Relaxed structures: CdS

Biaxial strain was applied to CdS in the (001) plane. Positive strain is tensile. The atoms and the rest of the lattice relaxed, so that the only stress is the imposed one.

CdS (Fm-3m), relaxed in WC (GPAW):
{"group": "Fm-3m", "cell": {"a": 5.396}, "sites": [["Cd", "4a", 0, 0, 0], ["S", "4b", 0, 0, 0.5]]}

CdS (Fm-3m), +1.5% biaxial strain in the (001) plane, relaxed in PBEsol (VASP):
{"group": "I4/mmm", "cell": {"a": 3.88, "c": 5.347}, "sites": [["Cd", "2a", 0, 0, 0], ["S", "2b", 0, 0, 0.5]]}

CdS (Fm-3m), +1.5% biaxial strain in the (001) plane, relaxed in r2SCAN (VASP):
{"group": "I4/mmm", "cell": {"a": 3.919, "c": 5.397}, "sites": [["Cd", "2a", 0, 0, 0], ["S", "2b", 0, 0, 0.5]]}

CdS (Fm-3m), +3% biaxial strain in the (001) plane, relaxed in PBEsol (VASP):
{"group": "I4/mmm", "cell": {"a": 3.937, "c": 5.294}, "sites": [["Cd", "2a", 0, 0, 0], ["S", "2b", 0, 0, 0.5]]}

CdS (Fm-3m), +3% biaxial strain in the (001) plane, relaxed in r2SCAN (VASP):
{"group": "I4/mmm", "cell": {"a": 3.976, "c": 5.338}, "sites": [["Cd", "2a", 0, 0, 0], ["S", "2b", 0, 0, 0.5]]}

CdS (Fm-3m), +4.5% biaxial strain in the (001) plane, relaxed in PBEsol (VASP):
{"group": "I4/mmm", "cell": {"a": 3.994, "c": 5.243}, "sites": [["Cd", "2a", 0, 0, 0], ["S", "2b", 0, 0, 0.5]]}

CdS (Fm-3m), +4.5% biaxial strain in the (001) plane, relaxed in WC (GPAW):
{"group": "I4/mmm", "cell": {"a": 3.987, "c": 5.231}, "sites": [["Cd", "2a", 0, 0, 0], ["S", "2b", 0, 0, 0.5]]}

CdS (Fm-3m), +4.5% biaxial strain in the (001) plane, relaxed in r2SCAN (VASP):
{"group": "I4/mmm", "cell": {"a": 4.034, "c": 5.284}, "sites": [["Cd", "2a", 0, 0, 0], ["S", "2b", 0, 0, 0.5]]}

CdS (Fm-3m), +4.5% biaxial strain in the (001) plane, other dimensions held, relaxed in PBEsol (VASP):
{"group": "I4/mmm", "cell": {"a": 3.994, "c": 5.406}, "sites": [["Cd", "2a", 0, 0, 0], ["S", "2b", 0, 0, 0.5]]}

CdS (Fm-3m), +4.5% biaxial strain in the (001) plane, other dimensions held, relaxed in r2SCAN (VASP):
{"group": "I4/mmm", "cell": {"a": 4.034, "c": 5.46}, "sites": [["Cd", "2a", 0, 0, 0], ["S", "2b", 0, 0, 0.5]]}
